BeZn2STe2 (P63mc)

The starting structure is that of ZnTe (P6_3mc), with 1/3 of the Te replaced by S and 1/3 of the Zn replaced by Be in one ordered arrangement.

Method
We optimised the atoms and lattice with plane-wave HSE06 in our DFT code, keeping the symmetry. We then ran r2SCAN+rVV10+SOC (our DFT code) on the result. For comparison we relaxed it with r2SCAN (our DFT code) and the machine-learned potential MACE-MPA-0.

Computing times, on virtual CPUs of a shared AMD EPYC server
Method | k-points | One run
HSE06 (our DFT code) | 7×7×1 | 1.8 min on 2 CPUs
HSE06 (VASP) | 4×4×1 | not given
r2SCAN (our DFT code) | 7×7×1 | 52 s on 1 CPU
r2SCAN+rVV10+SOC (our DFT code) | 7×7×1 | 64 s on 2 CPUs
HSE12+SOC (our DFT code) | 4×4×1 | 3.2 min on 4 CPUs
MACE-MPA-0 | n/a | under 1 s on 1 CPU
One run is the wall time to compute the 12-atom cell from scratch, at fixed geometry with those k-points, plus any analysis of its bands, orbitals and charges, which differs between methods. Semilocal runs correct the energies, forces and stresses of HSE06 (VASP) for a coarse k-mesh, and a single run's time leaves them out.

The formation energy's elemental references include the S8 molecule.

Properties
Property | HSE06 | r2SCAN | r2SCAN+rVV10+SOC | MACE-MPA-0
Band gap (eV) | 1.46 | 1.01 | 0.66 | n/a
Formation energy (eV/atom) | −0.661 | −0.639 | n/a | −0.527
Volume per atom (Å³) | 23.70 | 23.54 | n/a | 24.10
Bulk modulus (GPa) | n/a | n/a | n/a | 49
Harmonic-mean electron mass (m_e) | n/a | 0.196 | 0.185 | n/a
Harmonic-mean hole mass (m_e) | n/a | 0.32 | 0.28 | n/a

In HSE06 the gap is direct; the valence edge is mainly Te p; the conduction edge is mainly Zn s and S s.

Stability
At 0 K, PBEsol in our DFT code finds no imaginary vibration at the zone centre.

Structure
The crystal is hexagonal, P63mc (No. 186), with a = 4.053 Å, c = 19.995 Å. Its sites are Be 2b (2/3, 1/3, 0.1790); S 2b (2/3, 1/3, 0.2838); Zn 2b (1/3, 2/3, 0.0053), 2b (1/3, 2/3, 0.3189); Te 2b (1/3, 2/3, 0.1368), 2b (1/3, 2/3, 0.4512). Be has 1 S at 2.09 and 3 Te at 2.49 Å.